Relaxed structures: Pd4AuAgSn4

The amount of Sb in Pd4AuAgSn4 was varied, by putting it in place of one Sn atom (site 3 of 4) in cells of 20 and 10 atoms. In each cell the atoms and the lattice relaxed.

Pd4AuAgSn4 (Pm), relaxed in revTPSS (VASP):
{"group": "Pm", "cell": {"a": 5.572, "b": 4.454, "c": 7.646, "beta": 90.32}, "sites": [["Ag", "1b", 0.9882, 0.5, 0.3332], ["Au", "1a", 0.9821, 0, 0.8261], ["Pd", "1a", 0.2191, 0, 0.1669], ["Pd", "1a", 0.4913, 0, 0.8388], ["Pd", "1b", 0.2308, 0.5, 0.6655], ["Pd", "1b", 0.4974, 0.5, 0.3328], ["Sn", "1a", 0.3158, 0, 0.5], ["Sn", "1a", 0.7309, 0, 0.1663], ["Sn", "1b", 0.3089, 0.5, 0.0015], ["Sn", "1b", 0.7354, 0.5, 0.6688]]}

Sb substituting for Sn (site 3 of 4) in Pd4AuAgSn4 (Pm), 12.5% Sb, relaxed in r2SCAN (VASP):
20
Lattice="-5.6615 4.4873 -0.0022 5.6615 4.4873 0.0022 -0.0034 -4.4873 -7.7324" pbc="T T T"
Pd -2.877 0.004 -6.465
Pd 2.784 -0.004 -6.462
Au -0.114 -0.013 -6.426
Au -0.114 4.5 -6.426
Sb -1.508 2.244 -5.179
Pd 1.309 2.244 -5.159
Sn 4.14 2.244 -5.156
Pd -4.451 2.244 -5.144
Sn 1.796 -0.003 -3.861
Sn 1.796 4.491 -3.861
Pd -2.825 2.244 -2.576
Ag -0.065 2.244 -2.582
Pd 2.828 2.244 -2.563
Ag -0.073 6.731 -2.564
Pd -4.44 4.487 -1.291
Sn -1.53 4.494 -1.284
Pd 1.221 4.488 -1.289
Sn 4.131 4.481 -1.282
Sn 1.787 2.244 -0.001
Sn 1.837 6.731 -0.017

Sb substituting for Sn (site 3 of 4) in Pd4AuAgSn4 (Pm), 12.5% Sb, relaxed in LDA (GPAW):
20
Lattice="-5.5569 4.4116 -0.0026 5.5569 4.4116 0.0026 -0.0039 -4.4116 -7.6003" pbc="T T T"
Pd -2.826 0.001 -6.353
Pd 2.731 -0.001 -6.35
Au -0.108 -0.009 -6.322
Au -0.108 4.42 -6.322
Pd -4.361 2.206 -5.054
Sb -1.474 2.206 -5.077
Pd 1.286 2.206 -5.066
Sn 4.071 2.206 -5.059
Sn 1.743 -0.004 -3.797
Sn 1.743 4.415 -3.797
Pd -2.775 2.206 -2.532
Ag -0.061 2.206 -2.532
Pd 2.775 2.206 -2.522
Ag -0.068 6.617 -2.518
Pd -4.344 4.412 -1.273
Sn -1.49 4.416 -1.272
Pd 1.213 4.411 -1.271
Sn 4.067 4.407 -1.269
Sn 1.742 2.206 0
Sn 1.767 6.617 -0.015

Sb substituting for Sn (site 3 of 4) in Pd4AuAgSn4 (Pm), 25% Sb, relaxed in r2SCAN (VASP):
10
Lattice="0 -4.4575 0 -5.6605 0 0.0328 0.0453 0 -7.8106" pbc="T T T"
Sn -3.78 -2.229 -7.779
Au -0.061 0 -6.615
Pd -2.824 0 -6.437
Pd -4.425 -2.229 -5.18
Sb -1.513 -2.229 -5.191
Sn -3.876 0 -3.868
Pd -2.805 -2.229 -2.566
Ag -0.043 -2.229 -2.6
Pd -4.388 0 -1.283
Sn -1.509 0 -1.292

Sb substituting for Sn (site 3 of 4) in Pd4AuAgSn4 (Pm), 25% Sb, relaxed in LDA (GPAW):
10
Lattice="0 -4.3773 0 -5.5536 0 0.0364 0.0501 0 -7.6858" pbc="T T T"
Sn -3.723 -2.189 -7.649
Au -0.057 0 -6.514
Pd -2.772 0 -6.322
Pd -4.33 -2.189 -5.093
Sb -1.472 -2.189 -5.095
Sn -3.823 0 -3.802
Ag -0.036 -2.189 -2.559
Pd -2.751 -2.189 -2.524
Pd -4.288 0 -1.262
Sn -1.465 0 -1.287

Sb substituting for Sn (site 3 of 4) in Pd4AuAgSn4 (Pm), 25% Sb, relaxed in revTPSS (VASP):
10
Lattice="0 -4.4359 0 -5.5841 0 0.0121 0.0166 0 -7.7213" pbc="T T T"
Au -0.071 0 -6.49
Pd -2.817 0 -6.405
Pd -4.344 -2.218 -5.138
Sb -1.502 -2.218 -5.137
Sn -3.858 0 -3.841
Pd -2.793 -2.218 -2.566
Ag -0.049 -2.218 -2.556
Pd -4.329 0 -1.278
Sn -1.496 0 -1.286
Sn -3.795 -2.218 0.007
